Crystal record: Hg5Te3S2 (I4/mmm)

This crystal was built from In5Te3S2 (I4/mmm; itself made from InTe by substitution) by replacing In by Hg.

The geometry is from PBEsol (VASP, 450 eV cutoff) under symmetry constraints. Values from the machine-learned potential PET-OMAD-S follow a separate relaxation.

Computing times, on virtual CPUs of a shared server
Method | k-points | One run
PBEsol (VASP) | 8×8×8 | 2.6 min on 4 CPUs
PET-OMAD-S | n/a | under 1 s on 1 CPU
One run is the wall time to compute the 10-atom cell from scratch, at fixed geometry with those k-points, plus any analysis of its bands, orbitals and charges, which differs between methods.

A machine-learned potential finds that this structure, once disturbed, distorts and gains at least 88 meV per atom. The density of states is a broadened average over interpolated bands, and can be 20% or more from the value at the Fermi level itself. The formation energy's elemental references include the S8 molecule.

Property | Method and value
Formation energy (eV/atom) | PBEsol gives −0.019, PET-OMAD-S gives −0.028
Volume per atom (Å³) | PBEsol gives 24.80, PET-OMAD-S gives 24.65
Density of states at E_F (states/eV per atom) | PBEsol gives 0.46

It has no band gap in PBEsol, and the states at the Fermi level are mainly Te p and S p. Local-orbital PBEsol in the program SIESTA disagrees on the formation energy, giving −0.151 eV/atom.

At 0 K, PET-OMAD-S finds a vibration that is very soft or unstable.

The crystal is tetragonal (I4/mmm). Its primitive cell in JSON:
{"lattice_angstrom": [[0.0, 0.0, 4.1275], [-4.1275, 0.0, 0.0], [2.0638, -14.5577, 2.0638]], "species": ["S", "S", "Hg", "Hg", "Hg", "Hg", "Hg", "Te", "Te", "Te"], "fractional": [[0.5958, 0.4042, 0.8085], [0.4042, 0.5958, 0.1915], [0.9006, 0.0994, 0.1988], [0.311, 0.6891, 0.3781], [0.6891, 0.311, 0.6219], [0.0994, 0.9006, 0.8012], [0.5, 0.5, 0.0], [0.8023, 0.1977, 0.3954], [0.1977, 0.8023, 0.6046], [0.0, 0.0, 0.0]]}